Relaxed structures: CuGe2As3

Films of CuGe2As3 with (010) faces were cut to different thicknesses. Each has the bulk's composition, and bare surfaces. Indices refer to the conventional cell of the ordered crystal (Cc). The in-plane lattice was held at the bulk's, and all atoms relaxed.

CuGe2As3 (Cc), relaxed in HSEsol:
{"group": "Cc", "cell": {"a": 6.778, "b": 11.796, "c": 6.805, "beta": 109.31}, "sites": [["As", "4a", 0.1043, 0.0793, 0.3598], ["As", "4a", 0.1149, 0.2472, 0.8735], ["As", "4a", 0.1313, 0.4189, 0.3705], ["Cu", "4a", 0.4991, 0.4163, 0.4977], ["Ge", "4a", 0.4771, 0.0822, 0.4888], ["Ge", "4a", 0.4997, 0.2506, 0.9903]]}

The (010) surface of CuGe2As3 (Cc), 5.9 Å film, relaxed in r2SCAN:
12
Lattice="6.8619 0.0028 0 -2.253 6.4617 0 0 0 17.1258" pbc="T T F"
As 2.253 0.761 6.384
As 4.552 3.993 6.375
Ge 2.412 3.083 6.971
Cu -2.045 6.24 7.017
As 5.57 0.841 8.435
Ge 3.155 0.123 8.568
Ge 5.46 3.356 8.558
As 1.012 4.07 8.691
Cu 2.512 3.011 10.109
Ge -2.145 6.312 10.155
As 4.557 3.993 10.742
As 2.248 0.761 10.751

The (010) surface of CuGe2As3 (Cc), 5.9 Å film, relaxed in PBEsol:
12
Lattice="6.8557 -0.0112 0 -2.2641 6.4418 0 0 0 17.1258" pbc="T T F"
As 2.251 0.764 6.383
As 4.527 3.965 6.361
Ge 2.404 3.069 7.089
Cu -1.986 6.17 7.124
As 5.534 0.845 8.335
Ge 3.122 0.14 8.576
Ge 5.418 3.355 8.55
As 0.974 4.072 8.791
Cu 2.574 2.943 10.002
Ge -2.155 6.295 10.037
As 4.546 3.979 10.742
As 2.231 0.75 10.765

The (010) surface of CuGe2As3 (Cc), 11.9 Å film, relaxed in r2SCAN:
24
Lattice="6.8619 0.0028 0 -2.253 6.4617 0 0 0 23.0601" pbc="T T F"
As 2.277 0.726 6.437
As 4.615 3.975 6.424
Ge 2.524 3.019 7.053
Cu -2.002 6.205 7.051
Ge 3.304 0.035 8.512
As 5.667 0.797 8.527
Ge 5.542 3.283 8.558
As 1.055 4.032 8.643
As 2.169 0.894 10.534
Cu 2.271 3.249 10.499
Ge 4.488 6.376 10.569
As 4.493 3.956 10.659
As 1.062 3.954 12.401
As 5.6 0.896 12.526
Ge 1.057 6.375 12.491
Cu 5.702 3.25 12.561
As 4.486 4.034 14.417
Ge 6.735 0.037 14.548
As 2.236 0.795 14.533
Ge 2.111 3.282 14.502
Ge -0.907 3.018 16.007
Cu 1.429 6.206 16.009
As 5.708 0.727 16.623
As 1.184 3.974 16.636

The (010) surface of CuGe2As3 (Cc), 11.9 Å film, relaxed in PBEsol:
24
Lattice="6.8557 -0.0112 0 -2.2641 6.4418 0 0 0 23.0601" pbc="T T F"
As 2.263 0.722 6.444
As 4.605 3.955 6.441
Ge 2.527 2.998 7.124
Cu -1.996 6.175 7.095
Ge 3.295 0.04 8.52
As 5.663 0.778 8.529
Ge 5.519 3.259 8.578
As 1.03 4.025 8.673
As 2.16 0.899 10.537
Cu 2.276 3.232 10.479
Ge 4.468 6.339 10.575
As 4.486 3.913 10.692
As 1.058 3.919 12.368
As 5.588 0.893 12.523
Ge 1.04 6.344 12.485
Cu 5.704 3.226 12.581
As 4.458 4.019 14.387
Ge 6.723 0.034 14.54
As 2.235 0.783 14.531
Ge 2.091 3.265 14.482
Ge -0.901 3.004 15.936
Cu 1.432 6.17 15.965
As 5.691 0.716 16.616
As 1.177 3.961 16.619

The (010) surface of CuGe2As3 (Cc), 11.9 Å film, relaxed in HSEsol:
24
Lattice="6.8059 -0.0004 0 -2.2376 6.3939 0 0 0 23.0601" pbc="T T F"
As 2.271 0.721 6.502
As 4.595 3.917 6.508
Cu -1.997 6.155 7.101
Ge 2.532 2.977 7.163
Ge 3.271 0.048 8.565
As 5.612 0.784 8.586
Ge 5.487 3.243 8.632
As 1.009 4.01 8.622
Cu 2.257 3.224 10.438
As 2.138 0.882 10.558
Ge 4.456 6.285 10.592
As 4.459 3.896 10.705
As 1.056 3.896 12.355
As 5.541 0.882 12.502
Ge 1.053 6.285 12.468
Cu 5.66 3.224 12.622
Ge 2.084 3.243 14.428
As 4.412 4.01 14.438
Ge 6.674 0.047 14.495
As 2.209 0.784 14.474
Ge -0.871 2.978 15.897
Cu 1.405 6.154 15.959
As 5.674 0.721 16.558
As 1.192 3.917 16.552

The (010) surface of CuGe2As3 (Cc), 11.9 Å film, relaxed in HSE06:
24
Lattice="6.8619 0.0094 0 -2.2468 6.4501 0 0 0 23.0601" pbc="T T F"
As 4.634 3.952 6.448
As 2.298 0.732 6.453
Cu -2.01 6.209 7.032
Ge 2.553 3.01 7.1
Ge 3.3 0.052 8.536
As 5.661 0.8 8.555
Ge 5.536 3.282 8.591
As 1.025 4.046 8.584
Cu 2.278 3.262 10.435
As 2.159 0.889 10.548
Ge 4.503 6.351 10.58
As 4.503 3.945 10.679
As 1.072 3.94 12.381
As 5.59 0.894 12.512
Ge 1.072 6.346 12.48
Cu 5.708 3.267 12.625
Ge 6.731 0.057 14.524
As 2.23 0.795 14.505
Ge 2.105 3.277 14.469
As 4.456 4.051 14.476
Ge -0.878 3.006 15.96
Cu 1.421 6.213 16.028
As 5.729 0.736 16.607
As 1.203 3.948 16.613

The (010) surface of CuGe2As3 (Cc), 17.8 Å film, relaxed in r2SCAN:
36
Lattice="6.8619 0.0028 0 -2.253 6.4617 0 0 0 28.9943" pbc="T T F"
As 2.29 0.713 6.438
As 4.618 3.966 6.393
Ge 2.536 3.008 7.049
Cu -1.993 6.189 7.05
Ge 3.324 0.021 8.511
As 5.684 0.794 8.528
Ge 5.547 3.282 8.53
As 1.067 4.016 8.65
As 2.197 0.88 10.543
Cu 2.288 3.239 10.508
As 4.515 3.946 10.634
Ge 4.515 6.36 10.558
As 1.076 3.934 12.422
As 5.638 0.887 12.53
Cu 5.706 3.24 12.526
Ge 1.103 6.355 12.49
Ge 6.77 0.004 14.535
As 2.281 0.758 14.538
Ge 2.212 3.234 14.459
As 4.586 3.991 14.456
Cu 3.402 0.008 16.468
Ge 5.661 3.125 16.505
As 1.08 4.116 16.464
As 5.633 0.704 16.572
As 2.211 0.714 18.36
Ge 2.21 3.128 18.436
Cu 6.846 0.01 18.487
As 4.501 4.113 18.452
As 5.624 0.786 20.345
Ge 3.243 0.049 20.464
Ge 5.629 3.254 20.483
As 1.127 4.023 20.467
Cu 2.564 2.96 21.944
Ge -2.021 6.237 21.945
As 2.313 0.733 22.602
As 4.594 3.946 22.556

The (010) surface of CuGe2As3 (Cc), 17.8 Å film, relaxed in PBEsol:
36
Lattice="6.8557 -0.0112 0 -2.2641 6.4418 0 0 0 28.9943" pbc="T T F"
As 4.597 3.951 6.412
As 2.271 0.71 6.455
Ge 2.53 2.99 7.125
Cu -1.992 6.162 7.104
Ge 3.313 0.029 8.529
As 5.677 0.781 8.542
Ge 5.519 3.264 8.551
As 1.036 4.011 8.689
Cu 2.289 3.223 10.494
As 2.189 0.886 10.556
Ge 4.494 6.327 10.576
As 4.502 3.908 10.669
As 1.076 3.894 12.401
As 5.635 0.881 12.548
Cu 5.709 3.216 12.539
Ge 1.095 6.321 12.489
Ge 2.214 3.21 14.45
As 2.291 0.739 14.543
As 4.587 3.954 14.451
Ge 4.509 6.425 14.544
As 1.075 4.107 16.447
Cu 3.413 0.001 16.456
Ge 5.655 3.095 16.505
As 5.636 0.668 16.594
As 2.206 0.693 18.326
Ge 2.198 3.112 18.419
As 4.485 4.101 18.438
Cu 6.849 -0.003 18.501
As 5.596 0.785 20.305
Ge 3.223 0.049 20.443
Ge 5.609 3.244 20.465
As 1.117 4.007 20.452
Cu 2.568 2.935 21.89
Ge -2.03 6.217 21.869
As 4.567 3.925 22.539
As 2.301 0.736 22.582

The (010) surface of CuGe2As3 (Cc), 17.8 Å film, relaxed in HSEsol:
36
Lattice="6.8059 -0.0004 0 -2.2376 6.3939 0 0 0 28.9943" pbc="T T F"
As 2.279 0.709 6.541
As 4.593 3.911 6.471
Cu -1.994 6.134 7.118
Ge 2.546 2.973 7.173
Ge 3.298 0.042 8.6
As 5.636 0.788 8.611
Ge 5.494 3.251 8.6
As 1.02 4.002 8.642
Cu 2.256 3.217 10.475
As 2.165 0.866 10.599
Ge 4.482 6.269 10.618
As 4.468 3.884 10.667
As 1.077 3.88 12.422
Ge 1.107 6.27 12.501
As 5.592 0.866 12.555
Cu 5.665 3.211 12.563
Ge 2.192 3.199 14.445
Ge 6.714 0.002 14.549
As 2.258 0.74 14.516
As 4.542 3.937 14.479
Cu 3.381 0.014 16.432
As 1.07 4.063 16.439
Ge 5.629 3.073 16.493
As 5.599 0.682 16.572
As 2.184 0.687 18.327
Ge 2.198 3.073 18.376
As 4.45 4.063 18.395
Cu 6.778 0.019 18.519
Ge 3.21 0.054 20.395
As 5.542 0.805 20.352
Ge 5.582 3.239 20.394
As 1.115 3.985 20.384
Ge -1.976 6.17 21.822
Cu 2.528 2.937 21.876
As 2.309 0.714 22.523
As 4.564 3.906 22.453

The (010) surface of CuGe2As3 (Cc), 17.8 Å film, relaxed in HSE06:
36
Lattice="6.8619 0.0094 0 -2.2468 6.4501 0 0 0 28.9943" pbc="T T F"
As 4.637 3.945 6.381
As 2.307 0.721 6.46
Cu -2.005 6.189 7.016
Ge 2.569 3.006 7.078
Ge 3.325 0.047 8.538
As 5.684 0.8 8.545
Ge 5.544 3.286 8.53
As 1.037 4.038 8.572
Cu 2.28 3.255 10.441
As 2.186 0.873 10.557
As 4.515 3.932 10.612
Ge 4.529 6.334 10.571
As 1.092 3.923 12.416
As 5.637 0.877 12.526
Cu 5.713 3.252 12.538
Ge 1.123 6.33 12.482
Ge 6.766 0.013 14.541
As 2.274 0.752 14.513
Ge 2.212 3.234 14.453
As 4.581 3.982 14.481
Cu 3.406 0.022 16.457
Ge 5.678 3.11 16.512
As 1.083 4.097 16.468
As 5.647 0.702 16.579
As 2.207 0.702 18.383
Ge 2.222 3.105 18.424
As 4.493 4.102 18.437
Cu 6.834 0.035 18.553
As 5.591 0.818 20.422
As 1.13 4.021 20.449
Ge 3.236 0.057 20.464
Ge 5.633 3.276 20.456
Ge -1.986 6.227 21.916
Cu 2.549 2.969 21.978
As 4.614 3.95 22.535
As 2.329 0.715 22.613
